Relaxed structures: Sr2InAs2

One point defect at a time was put into Sr2InAs2: In vacancy; As-on-In antisite; H interstitial. The perfect cell has 30 atoms. Its lattice was held, and the atoms relaxed.

Sr2InAs2 (Cc), relaxed in r2SCAN:
{"group": "Cc", "cell": {"a": 4.331, "b": 16.67, "c": 8.552, "beta": 90.0}, "sites": [["As", "4a", 0.0002, 0.4493, 0.2857], ["As", "4a", 0.4999, 0.315, 0.7604], ["In", "4a", 0.4999, 0.0989, 0.1624], ["Sr", "4a", 0.0002, 0.0404, 0.4999], ["Sr", "4a", 0.4997, 0.3074, 0.3762]]}

Sr2InAs2 (Cc), relaxed in PBEsol:
{"group": "Cc", "cell": {"a": 4.307, "b": 16.5, "c": 8.381, "beta": 90.0}, "sites": [["As", "4a", 0.0002, 0.4471, 0.2903], ["As", "4a", 0.5, 0.3154, 0.7582], ["In", "4a", 0.4999, 0.0976, 0.1589], ["Sr", "4a", 0.0002, 0.0411, 0.5014], ["Sr", "4a", 0.4998, 0.3054, 0.3757]]}

A neutral In vacancy in Sr2InAs2 (Cc), 30-atom cell, relaxed in r2SCAN:
29
Lattice="4.3309 0 -8.5521 -6.4964 8.3348 0 6.4964 8.3348 0" pbc="T T T"
Sr 4.269 15.993 -8.528
In -0.005 9.919 -7.194
In 4.323 9.91 -7.199
In 8.688 9.94 -7.171
As 2.187 11.298 -6.362
As 6.456 11.34 -6.38
As 4.367 2.977 -6.225
As 4.343 7.352 -6.151
As -0.005 7.418 -6.131
As 8.68 7.442 -5.98
Sr 2.121 5.059 -5.372
Sr 6.536 5.079 -5.407
Sr 4.363 13.425 -5.31
Sr 6.495 8.991 -4.279
Sr 2.077 8.851 -4.208
Sr -2.04 8.865 -4.104
In 4.323 6.708 -2.85
In 2.172 15.098 -2.824
As 2.128 5.411 -2.287
As -2.168 5.369 -2.222
As 0.002 13.675 -2.198
As 4.336 9.194 -1.934
As -4.354 9.271 -1.611
As -0.014 9.498 -1.382
Sr -0.02 3.369 -1.112
Sr -2.228 11.708 -1.086
Sr 2.222 11.672 -1.092
Sr 2.167 7.632 -0.106
Sr -2.125 7.546 -0.049

A neutral In vacancy in Sr2InAs2 (Cc), 30-atom cell, relaxed in PBEsol:
29
Lattice="4.3068 0 -8.381 -6.4601 8.2499 0 6.4601 8.2499 0" pbc="T T T"
Sr 4.269 15.805 -8.341
In 0.008 9.802 -7.066
In 4.294 9.812 -7.072
In 8.629 9.808 -7.053
As 6.434 11.221 -6.274
As 2.17 11.185 -6.214
As 4.332 2.938 -6.15
As 0.003 7.313 -6
As 4.314 7.277 -6.005
As 8.624 7.343 -5.843
Sr 2.115 4.999 -5.279
Sr 6.487 5.007 -5.291
Sr 4.343 13.269 -5.226
Sr 6.446 8.905 -4.17
Sr 2.044 8.751 -4.079
Sr -2.014 8.771 -4.017
In 4.3 6.659 -2.824
In 2.158 14.941 -2.789
As -2.124 5.336 -2.193
As 2.093 5.372 -2.238
As 0 13.526 -2.131
As 4.319 9.132 -1.778
As -4.328 9.196 -1.583
As -0.014 9.413 -1.423
Sr -0.009 3.358 -1.079
Sr -2.22 11.612 -1.071
Sr 2.21 11.581 -1.097
Sr 2.13 7.547 -0.083
Sr -2.106 7.483 -0.048

A neutral As-on-In antisite in Sr2InAs2 (Cc), 30-atom cell, relaxed in r2SCAN:
30
Lattice="4.3309 0 -8.5521 -6.4964 8.3348 0 6.4964 8.3348 0" pbc="T T T"
Sr 4.348 15.952 -8.522
In 4.298 9.892 -7.283
In 8.665 9.898 -7.287
In 0.026 9.915 -7.217
As 6.483 11.317 -6.499
As 4.334 2.945 -6.354
As 4.32 7.428 -6.253
As 8.645 7.389 -6.288
As 2.177 11.264 -6.279
As 0.01 7.389 -6.217
Sr 4.341 13.418 -5.515
Sr 2.154 5.057 -5.43
Sr 6.499 5.082 -5.263
Sr 6.466 8.976 -4.377
Sr 2.091 8.738 -4.205
Sr -2.09 8.771 -4.22
In 4.481 6.775 -2.853
In 2.018 15.202 -2.846
As -2.226 5.398 -2.373
As 2.255 5.33 -2.327
As -0.017 6.945 -2.23
As 0.026 13.56 -1.931
As 4.358 9.33 -1.561
As -0.033 9.517 -1.607
As -4.335 9.378 -1.445
Sr 0.013 3.437 -1.082
Sr 2.243 11.669 -1.144
Sr -2.22 11.715 -1.001
Sr -2.177 7.519 -0.023
Sr 2.142 7.509 -0.039

A neutral As-on-In antisite in Sr2InAs2 (Cc), 30-atom cell, relaxed in PBEsol:
30
Lattice="4.3068 0 -8.381 -6.4601 8.2499 0 6.4601 8.2499 0" pbc="T T T"
Sr 6.435 7.466 -8.377
Sr 4.321 15.775 -8.378
In 0.011 9.846 -7.114
In 4.282 9.799 -7.125
In 8.625 9.807 -7.114
As 6.449 11.214 -6.337
As 4.294 2.937 -6.176
As 2.176 11.177 -6.163
As 0.008 7.316 -6.105
As 8.604 7.295 -6.085
As 4.301 7.347 -6.034
Sr 4.333 13.276 -5.378
Sr 2.115 5.015 -5.29
Sr 6.46 4.984 -5.217
Sr 6.443 8.916 -4.22
Sr -2.048 8.724 -4.138
Sr 2.053 8.716 -4.131
In 2.07 15.006 -2.852
In 4.385 6.704 -2.842
As -2.186 5.296 -2.29
As 2.198 5.26 -2.209
As 0.004 6.839 -2.196
As 0.013 13.426 -2.021
As 4.32 9.21 -1.561
As -0.011 9.438 -1.604
As -4.314 9.228 -1.543
Sr 2.224 11.558 -1.112
Sr 0.002 3.377 -1.022
Sr -2.205 11.58 -1.007
Sr -2.149 7.466 -0.017

A neutral H interstitial in Sr2InAs2 (Cc), 30-atom cell, relaxed in r2SCAN:
31
Lattice="4.3309 0 -8.5521 -6.4964 8.3348 0 6.4964 8.3348 0" pbc="T T T"
Sr 4.402 16.378 -8.27
H 2.182 4.867 -8.086
In 4.291 9.841 -7.261
In 8.604 9.966 -7.078
In 0.152 9.855 -6.916
As 6.425 11.259 -6.357
As 4.404 2.886 -6.279
As 4.323 7.41 -6.235
As 2.214 11.286 -6.23
As 8.595 7.533 -6.083
Sr 4.306 13.514 -5.911
As 0.09 7.448 -5.686
Sr 2.216 5.036 -5.566
Sr 6.494 5.227 -5.373
Sr 6.445 9.009 -4.193
Sr -2.326 8.835 -4.088
Sr 2.408 8.924 -4.065
In 0.043 6.783 -2.861
As -2.261 5.464 -2.742
In 1.646 14.89 -2.665
In 4.797 6.563 -2.517
As 2.224 5.36 -2.201
As -4.389 9.181 -1.684
As 0.007 9.344 -1.625
As 4.38 9.399 -1.483
Sr -2.296 11.519 -0.973
Sr -0.221 3.633 -0.914
Sr 2.389 11.86 -0.898
As -0.064 13.594 -0.683
Sr -2.25 7.32 -0.076
Sr 2.23 7.622 -0.01

A neutral H interstitial in Sr2InAs2 (Cc), 30-atom cell, relaxed in PBEsol:
31
Lattice="4.3068 0 -8.381 -6.4601 8.2499 0 6.4601 8.2499 0" pbc="T T T"
Sr 4.302 16.164 -8.073
H 2.214 4.765 -7.934
In 4.268 9.766 -7.155
In 0.13 9.756 -6.882
In 8.55 9.872 -6.921
As 2.162 11.194 -6.162
As 6.393 11.174 -6.211
As 4.39 2.838 -6.126
As 4.313 7.342 -6.054
As 8.524 7.442 -5.903
Sr 4.273 13.348 -5.796
As 0.073 7.335 -5.678
Sr 2.222 4.968 -5.435
Sr 6.453 5.15 -5.223
Sr 6.386 8.946 -4.093
Sr -2.31 8.729 -3.975
Sr 2.346 8.857 -4.029
In 0.042 6.712 -2.826
As -2.284 5.427 -2.689
In 1.62 14.802 -2.559
In 4.761 6.495 -2.514
As 2.213 5.306 -2.178
As 0.022 9.251 -1.635
As 4.36 9.266 -1.512
As -4.344 9.174 -1.445
Sr -2.235 11.447 -0.997
Sr -0.2 3.589 -0.879
Sr 2.419 11.73 -0.888
As -0.017 13.422 -0.684
Sr -2.197 7.223 -0.041
Sr 2.212 7.55 -0.006
